Crystal record: MnNiP4 (P2/m)

MnNiP4 was built from MnRuAs4 (P2/m) by replacing As by P, then replacing Ru by Ni.

Method
r2SCAN: meta-GGA DFT (our DFT code), gave the structure
HSE06: hybrid DFT (our DFT code), relaxed for itself
PBEsol: plane-wave DFT (our DFT code), relaxed for itself

Computing times, on virtual CPUs of a shared AMD EPYC server
Method | k-points | One run
r2SCAN (our DFT code) | 8×14×7 | 73 s on 1 CPU
PBEsol (our DFT code) | 8×14×7 | 45 s on 1 CPU
TM (VASP) | 8×14×7 | not given
r2SCAN+rVV10 (our DFT code) | 8×14×7 | 75 s on 2 CPUs
HSE06 (our DFT code) | 7×11×6 | 50 s on 4 CPUs
RPA@PBEsol (VASP) | n/a | not given
PBEsol+DMFT (w2dynamics) | 12×8×6 | not given
One run is the wall time to compute the 6-atom cell from scratch, at fixed geometry with those k-points, plus any analysis of its bands, orbitals and charges, which differs between methods. The RPA's time for a cell covers about twenty starts of its program, on the primitive cell and several k-meshes, which count as one run. DMFT's k-points and times are for primitive cells, which can have fewer atoms, and one run covers its bands and all the iterations of its loop.

The properties listed below are for a state with no moment on Mn or Ni. The formation energy's elemental references include antiferromagnetic fcc Mn and orthorhombic P. HSE06 tends to make a metal's bands too wide and its moments too large, so a GGA is often nearer to measurement. The density of states is a broadened average over interpolated bands, and can be 20% or more from the value at the Fermi level itself.

Structure
data_MnNiP4
_symmetry_space_group_name_H-M 'P2/m'
_symmetry_Int_Tables_number 10
_cell_length_a 4.908
_cell_length_b 2.838
_cell_length_c 5.644
_cell_angle_alpha 90
_cell_angle_beta 90.08
_cell_angle_gamma 90
loop_
_atom_site_label
_atom_site_fract_x
_atom_site_fract_y
_atom_site_fract_z
Mn1 0 0 0
P1 0.168 0 0.3658
P2 0.6764 0.5 0.1235
Ni1 0.5 0.5 0.5

Properties
Formation energy (eV/atom): r2SCAN gives −0.430, HSE06 gives −0.264, PBEsol gives −0.584
Volume per atom (Å³): r2SCAN gives 13.10, HSE06 gives 12.78, PBEsol gives 12.78
Bulk modulus (GPa): HSE06 gives 181, PBEsol gives 179
Density of states at E_F (states/eV per atom): r2SCAN gives 0.13, HSE06 gives 0.07, PBEsol gives 0.17

It has no band gap in r2SCAN. It has none in HSE06 either. Dynamical mean-field theory (PBEsol+DMFT in w2dynamics; U = 6 eV and J = 0.76 eV on Mn d; U = 8.5 eV and J = 0.93 eV on Ni d; a static U of 2 eV on P p) describes the paramagnet at 600 K. Such results depend on U and J, and some true Mott insulators stay metals. The paramagnet is a Fermi liquid. It has a mass enhancement of 1.3 and no large unscreened d moment.

Stability
At 0 K, r2SCAN finds no imaginary vibration at the zone centre, though the machine-learned potential SevenNet-l3i5 finds it unstable, with imaginary vibration in a supercell of 24 atoms (down to 71i cm⁻¹). The RPA's numerical error is about 5 meV per atom in a crystal with a clear gap and 15 in one without (40 in a magnetic metal), or at times three times that, so it doesn't resolve smaller differences. Its formation energies count from magnetic elements whose own energies can be 0.1 to 0.2 eV per atom off. In RPA@PBEsol (VASP), at the r2SCAN geometry and so with some strain energy, this crystal's formation energy from the elements is −0.447 eV/atom.